Relaxed structures: TaGe2

Films of TaGe2 with (0001) faces were cut to different thicknesses. Each has the bulk's composition, and bare surfaces. The in-plane lattice was held at the bulk's, and all atoms relaxed.

The (0001) surface of TaGe2 (P6222), 6.7 Å film, relaxed in PBEsol (GPAW):
9
Lattice="4.9439 0 0 -2.472 4.2816 0 0 0 17.4923" pbc="T T F"
Ge 3.736 0.674 6.343
Ge -1.07 3.387 6.36
Ta 1.42 2.086 6.646
Ge 1.1 0.635 8.746
Ta 3.535 2.041 8.746
Ge 1.216 3.556 8.746
Ta 2.517 0.187 10.846
Ge -0.073 1.661 11.132
Ge 2.452 2.899 11.15

The (0001) surface of TaGe2 (P6222), 9.0 Å film, relaxed in PBEsol (GPAW):
12
Lattice="4.9439 0 0 -2.472 4.2816 0 0 0 19.7385" pbc="T T F"
Ge 3.58 0.878 6.32
Ge -1.211 3.545 6.326
Ta 1.104 2.149 6.63
Ge 1.299 0.675 8.721
Ge 1.363 3.607 8.714
Ta -1.086 2.167 8.773
Ge 0.03 1.298 11.025
Ge 2.537 2.819 11.018
Ta 0.053 4.139 10.965
Ta 1.163 2.251 13.108
Ge 3.502 0.742 13.419
Ge -1.204 3.557 13.412
